Relaxed structures: Mg4Rh2SnGe

In Mg4Rh2SnGe, every Rh atom was replaced by Cu, Pd or Pt. Each began in the structure of Mg4Rh2SnGe, and the atoms and the lattice relaxed within its symmetry.

Mg4Rh2SnGe (P-6m2), relaxed in OFR2 (VASP):
{"group": "P-6m2", "cell": {"a": 4.387, "c": 8.644}, "sites": [["Ge", "1f", "2/3", "1/3", 0.5], ["Mg", "2g", 0, 0, 0.3334], ["Mg", "2h", "1/3", "2/3", 0.175], ["Rh", "1a", 0, 0, 0], ["Rh", "1d", "1/3", "2/3", 0.5], ["Sn", "1e", "2/3", "1/3", 0]]}

Mg4Cu2SnGe (P-6m2), unstable to distortion according to a learned potential, relaxed in PBEsol (our DFT code):
{"group": "P-6m2", "cell": {"a": 4.42, "c": 8.713}, "sites": [["Cu", "1a", 0, 0, 0], ["Cu", "1d", "1/3", "2/3", 0.5], ["Ge", "1f", "2/3", "1/3", 0.5], ["Mg", "2g", 0, 0, 0.3346], ["Mg", "2h", "1/3", "2/3", 0.1763], ["Sn", "1e", "2/3", "1/3", 0]]}

Mg4Cu2SnGe (P-6m2), unstable to distortion according to a learned potential, relaxed in OFR2 (VASP):
{"group": "P-6m2", "cell": {"a": 4.401, "c": 8.699}, "sites": [["Cu", "1a", 0, 0, 0], ["Cu", "1d", "1/3", "2/3", 0.5], ["Ge", "1f", "2/3", "1/3", 0.5], ["Mg", "2g", 0, 0, 0.3354], ["Mg", "2h", "1/3", "2/3", 0.1751], ["Sn", "1e", "2/3", "1/3", 0]]}

Mg4Pd2SnGe (P-6m2), relaxed in PBEsol (our DFT code):
{"group": "P-6m2", "cell": {"a": 4.5, "c": 8.496}, "sites": [["Ge", "1f", "2/3", "1/3", 0.5], ["Mg", "2g", 0, 0, 0.3323], ["Mg", "2h", "1/3", "2/3", 0.1743], ["Pd", "1a", 0, 0, 0], ["Pd", "1d", "1/3", "2/3", 0.5], ["Sn", "1e", "2/3", "1/3", 0]]}

Mg4Pd2SnGe (P-6m2), relaxed in OFR2 (VASP):
{"group": "P-6m2", "cell": {"a": 4.487, "c": 8.477}, "sites": [["Ge", "1f", "2/3", "1/3", 0.5], ["Mg", "2g", 0, 0, 0.3329], ["Mg", "2h", "1/3", "2/3", 0.1737], ["Pd", "1a", 0, 0, 0], ["Pd", "1d", "1/3", "2/3", 0.5], ["Sn", "1e", "2/3", "1/3", 0]]}

Mg4Pt2SnGe (P-6m2), relaxed in PBEsol (our DFT code):
{"group": "P-6m2", "cell": {"a": 4.502, "c": 8.431}, "sites": [["Ge", "1f", "2/3", "1/3", 0.5], ["Mg", "2g", 0, 0, 0.3315], ["Mg", "2h", "1/3", "2/3", 0.1742], ["Pt", "1a", 0, 0, 0], ["Pt", "1d", "1/3", "2/3", 0.5], ["Sn", "1e", "2/3", "1/3", 0]]}

Mg4Pt2SnGe (P-6m2), relaxed in OFR2 (VASP):
{"group": "P-6m2", "cell": {"a": 4.489, "c": 8.396}, "sites": [["Ge", "1f", "2/3", "1/3", 0.5], ["Mg", "2g", 0, 0, 0.3318], ["Mg", "2h", "1/3", "2/3", 0.1739], ["Pt", "1a", 0, 0, 0], ["Pt", "1d", "1/3", "2/3", 0.5], ["Sn", "1e", "2/3", "1/3", 0]]}
